Relaxed structures: PdIn2

Biaxial strain was applied to PdIn2 in the (100) plane. Positive strain is tensile. The atoms and the rest of the lattice relaxed, so that the only stress is the imposed one.

PdIn2 (I4/mcm), -1.6% biaxial strain in the (100) plane, relaxed in r2SCAN:
{"group": "Ibam", "cell": {"a": 6.463, "b": 6.696, "c": 5.611}, "sites": [["In", "8j", 0.1633, 0.3328, 0], ["Pd", "4a", 0, 0, 0.25]]}

PdIn2 (I4/mcm), -1.6% biaxial strain in the (100) plane, relaxed in PBEsol:
{"group": "Ibam", "cell": {"a": 6.434, "b": 6.666, "c": 5.528}, "sites": [["In", "8j", 0.1622, 0.3336, 0], ["Pd", "4a", 0, 0, 0.25]]}

PdIn2 (I4/mcm), -1.6% biaxial strain in the (100) plane, relaxed in HSE06:
{"group": "Ibam", "cell": {"a": 6.447, "b": 6.705, "c": 5.68}, "sites": [["In", "8j", 0.1656, 0.3301, 0], ["Pd", "4a", 0, 0, 0.25]]}

PdIn2 (I4/mcm), -0.8% biaxial strain in the (100) plane, relaxed in r2SCAN:
{"group": "Ibam", "cell": {"a": 6.516, "b": 6.627, "c": 5.657}, "sites": [["In", "8j", 0.1652, 0.3331, 0], ["Pd", "4a", 0, 0, 0.25]]}

PdIn2 (I4/mcm), -0.8% biaxial strain in the (100) plane, relaxed in PBEsol:
{"group": "Ibam", "cell": {"a": 6.486, "b": 6.597, "c": 5.573}, "sites": [["In", "8j", 0.1637, 0.3344, 0], ["Pd", "4a", 0, 0, 0.25]]}

PdIn2 (I4/mcm), -0.8% biaxial strain in the (100) plane, relaxed in HSE06:
{"group": "Ibam", "cell": {"a": 6.499, "b": 6.635, "c": 5.727}, "sites": [["In", "8j", 0.1675, 0.3302, 0], ["Pd", "4a", 0, 0, 0.25]]}

PdIn2 (I4/mcm), +0.8% biaxial strain in the (100) plane, relaxed in r2SCAN:
{"group": "Ibam", "cell": {"a": 6.511, "b": 6.621, "c": 5.748}, "sites": [["In", "8j", 0.1671, 0.3313, 0.5], ["Pd", "4a", 0, 0, 0.25]]}

PdIn2 (I4/mcm), +0.8% biaxial strain in the (100) plane, relaxed in PBEsol:
{"group": "Ibam", "cell": {"a": 6.484, "b": 6.591, "c": 5.663}, "sites": [["In", "8j", 0.1653, 0.333, 0.5], ["Pd", "4a", 0, 0, 0.25]]}

PdIn2 (I4/mcm), +0.8% biaxial strain in the (100) plane, relaxed in HSE06:
{"group": "Ibam", "cell": {"a": 6.462, "b": 6.604, "c": 5.819}, "sites": [["In", "8j", 0.1676, 0.3299, 0.5], ["Pd", "4a", 0, 0, 0.25]]}

PdIn2 (I4/mcm), +1.6% biaxial strain in the (100) plane, relaxed in r2SCAN:
{"group": "Ibam", "cell": {"a": 6.432, "b": 6.673, "c": 5.793}, "sites": [["In", "8j", 0.167, 0.3295, 0.5], ["Pd", "4a", 0, 0, 0.25]]}

PdIn2 (I4/mcm), +1.6% biaxial strain in the (100) plane, relaxed in PBEsol:
{"group": "Ibam", "cell": {"a": 6.415, "b": 6.643, "c": 5.708}, "sites": [["In", "8j", 0.165, 0.3314, 0.5], ["Pd", "4a", 0, 0, 0.25]]}

PdIn2 (I4/mcm), +1.6% biaxial strain in the (100) plane, relaxed in HSE06:
{"group": "Ibam", "cell": {"a": 6.398, "b": 6.656, "c": 5.865}, "sites": [["In", "8j", 0.1669, 0.3286, 0.5], ["Pd", "4a", 0, 0, 0.25]]}

PdIn2 (I4/mcm), +1.6% biaxial strain in the (100) plane, other dimensions held, relaxed in r2SCAN:
{"group": "Ibam", "cell": {"a": 6.568, "b": 6.673, "c": 5.793}, "sites": [["In", "8j", 0.1688, 0.3299, 0.5], ["Pd", "4a", 0, 0, 0.25]]}

PdIn2 (I4/mcm), +1.6% biaxial strain in the (100) plane, other dimensions held, relaxed in PBEsol:
{"group": "Ibam", "cell": {"a": 6.539, "b": 6.643, "c": 5.708}, "sites": [["In", "8j", 0.1666, 0.3319, 0.5], ["Pd", "4a", 0, 0, 0.25]]}

PdIn2 (I4/mcm), +1.6% biaxial strain in the (100) plane, other dimensions held, relaxed in HSE06:
{"group": "Ibam", "cell": {"a": 6.552, "b": 6.656, "c": 5.865}, "sites": [["In", "8j", 0.1698, 0.3285, 0.5], ["Pd", "4a", 0, 0, 0.25]]}
